Gd2IrCo2Ge5 (Ima2)

The starting structure is that of Ce2Co3Ge5 (Ima2), with Ce replaced by Gd, and the Co on one of its sites replaced by Ir.

Method
VASP relaxed the atoms and the lattice in PBE+U, with PBE PAW potentials (Co, Ge_d, Gd, Ir), a 520 eV cutoff, Gaussian smearing of 0.1 eV, U = 6 eV on Gd f and 5×5×5 k-points along the computed cell's own vectors. The spins are collinear and spin–orbit coupling is left out, so no moment has an orbital part. An atom's moment is the part within a sphere round it, so the atoms' moments needn't add up to the cell's. In a test, such moments on V to Ni lay typically 0.2 to 0.4 μB from measured ordered moments. In a test, a search of spin orders like the one below ended with antiparallel spins for three in four known antiferromagnets, and with parallel ones for seven in eight ferromagnets.

Computing times, on virtual CPUs of a shared Intel Xeon server
Method | k-points | Work | Runs | Total CPU time
PBE+U (VASP) | 5×5×5 | 1 cell of 20 atoms, relaxed | 7 | 98 h
A total includes any relaxation, mostly from another method's geometry, and further runs for band edges, spin states, other properties or references, whose cells and meshes can differ.

The PBE+U formation energy is against the pure elements, each relaxed by the same method, and has no fitted corrections. In a test on known compounds, such values lay typically 0.05 eV per atom from measured enthalpies, and over 0.18 in one case of ten. It doesn't show whether the crystal is stable against other compounds.

Structure
The crystal is orthorhombic, Ima2 (No. 46), with a = 5.919 Å, b = 11.799 Å, c = 9.929 Å. These and the sites are of the conventional cell, and the computed one has 20 atoms.

Element | Site | Position | Spin moment in PBE+U (μB)
Co | 4a | 0, 0, 0.7565 | −0.61
Co | 4b | 1/4, 0.1403, 0.1421 | −0.05
Ge | 4a | 0, 0, 0.2403 | 0.00
Ge | 8c | 0.0096, 0.2775, 0.2458 | −0.01
Ge | 4b | 1/4, 0.5891, 0.0980 | −0.01
Ge | 4b | 1/4, 0.4048, 0.4156 | −0.01
Gd | 4b | 3/4, 0.1366, 0.0173 | 6.90
Gd | 4b | 1/4, 0.1363, 0.4786 | 6.90
Ir | 4b | 3/4, 0.1413, 0.3605 | −0.04

Results
Net spin moment of the 20-atom cell: PBE+U gives 27.33 μB
Formation energy: PBE+U gives −0.609 eV/atom
Volume: PBE+U gives 17.34 Å³ per atom

In PBE+U the state given has antiparallel spins that don't cancel, and no gap or one of under 0.1 eV. Its spins started with sizes of 2.5 μB on Co and 7 μB on Gd. The crystal was first relaxed from a start with the spin of Gd opposed to those of the 3d metals, and two other patterns of signs were then tried at that geometry. The first state is the one given. The nearest other had parallel spins, with a net moment of 29.71 μB for this cell, and lay within 1 meV per atom of Co or Gd of it, above or below. So small a difference leaves the true order open. The relaxation kept the symmetry of the atoms and their starting spins. Any distortions of under 0.02 Å were then averaged out.